Computed properties of MnFe2PtNi8 (Pmm2)

The starting structure is that of Ni3Fe (Pm-3m), with 1/3 of the Fe replaced by Mn and 1/9 of the Ni replaced by Pt in one ordered arrangement.

We optimised the atoms and lattice with plane-wave PBEsol in our DFT code, keeping the symmetry. We then ran r2SCAN (our DFT code) and LDA (VASP) on the result. For comparison we relaxed it with the machine-learned potential PET-OMat-S.

Computing times, on virtual CPUs of a shared Intel Xeon (Granite Rapids) server
Method | k-points | One run
PBEsol (our DFT code) | 9×9×3 | 2.4 min on 8 CPUs
LDA (VASP) | 9×9×3 | not given
r2SCAN (our DFT code) | 9×9×3 | 5 min on 4 CPUs
PET-OMat-S | n/a | under 1 s on 1 CPU
One run is the wall time to compute the 12-atom cell from scratch, at fixed geometry with those k-points, plus any analysis of its bands, orbitals and charges, which differs between methods.

The density of states is a broadened average over interpolated bands, and can be 20% or more from the value at the Fermi level itself. The formation energy's elemental references include antiferromagnetic fcc Mn. The spins were started parallel, and another order may lie lower.

Property | Method and value
Formation energy (eV/atom) | PBEsol gives −0.112, PET-OMat-S gives −0.130
Spin moment per atom (μB) | PBEsol gives 1.19, r2SCAN gives 1.33, LDA gives 1.15
Volume per atom (Å³) | PBEsol gives 11.14, PET-OMat-S gives 11.57
Bulk modulus (GPa) | PET-OMat-S gives 169
Density of states within 0.4 eV of E_F (states/eV per atom) | PBEsol gives 0.86, r2SCAN gives 0.52, LDA gives 1.01

It has no band gap in PBEsol, and the states at the Fermi level are mainly Ni d. Local-orbital PBE in the program CP2K has no result, as it didn't converge within the allowed steps.

At 0 K, PET-OMat-S finds no imaginary vibration in a supercell of 48 atoms.

Orthorhombic, Pmm2 (No. 25), with a = 3.550 Å, b = 3.556 Å, c = 10.590 Å
Mn 1a (0, 0, 0.6569)
Fe 1a (0, 0, 0.0104), 1a (0, 0, 0.3334)
Ni 1b (0, 1/2, 0.1714), 1d (1/2, 1/2, 0.0098), 1c (1/2, 0, 0.1713), 1b (0, 1/2, 0.4920), 1d (1/2, 1/2, 0.3320), 1c (1/2, 0, 0.4921), 1d (1/2, 1/2, 0.6581), 1c (1/2, 0, 0.8370)
Pt 1b (0, 1/2, 0.8355)